Tetragonal Ba2Sr2Hf3ZrO12 from first principles

This crystal was modelled from BaSrHf2O6 (Cm; itself made from BaTiO3 by substitution) by replacing 25% of the Hf by Zr in an ordered pattern.

The geometry is from PBEsol (VASP, 520 eV cutoff) under symmetry constraints. Single-point runs followed with the hybrid HSE06@PBE (GPAW). Values from the machine-learned potential MACE-MPA-0+D3(BJ) follow a separate relaxation.

Computing times, on virtual CPUs of a shared server
Method | k-points | One run
PBEsol (VASP) | 4×4×3 | not given
HSE06@PBE (GPAW) | 2×2×2 | 4.7 min on 6 CPUs
MACE-MPA-0+D3(BJ) | n/a | under 1 s on 1 CPU
One run is the wall time to compute the 20-atom cell from scratch, at fixed geometry with those k-points, plus any analysis of its bands, orbitals and charges, which differs between methods.

A machine-learned potential finds that this structure, once disturbed, distorts and gains at least 7 meV per atom.

Tetragonal, P4mm (No. 99), with a = 5.847 Å, c = 8.268 Å
O 4d (0.249, 0.249, 0.254), 1b (1/2, 1/2, 0.498), 1a (0, 0, 0.497), 4d (0.250, 0.250, 0.740), 1b (1/2, 1/2, 0.995), 1a (0, 0, 0.997)
Sr 2c (0, 1/2, 0.498)
Ba 2c (0, 1/2, 0.997)
Zr 1b (1/2, 1/2, 0.250)
Hf 1a (0, 0, 0.250), 1b (1/2, 1/2, 0.744), 1a (0, 0, 0.744)

Hf has 6 O at 2.03 to 2.10 Å; Zr has 6 O at 2.05 to 2.11 Å.

Property | PBEsol | HSE06@PBE | MACE-MPA-0+D3(BJ)
Band gap (eV) | 3.45 | 5.35 | n/a
Formation energy (eV/atom) | −3.457 | n/a | −3.575
Volume per atom (Å³) | 14.13 | n/a | 14.43
Harmonic-mean electron mass (m_e) | 0.468 | n/a | n/a

In PBEsol the gap is direct in this ordered cell; the valence edge is mainly O p; the conduction edge is mainly Hf d and Zr d.

At 0 K, MACE-MPA-0+D3(BJ) finds it unstable, with imaginary vibration at the zone centre (down to 129i cm⁻¹).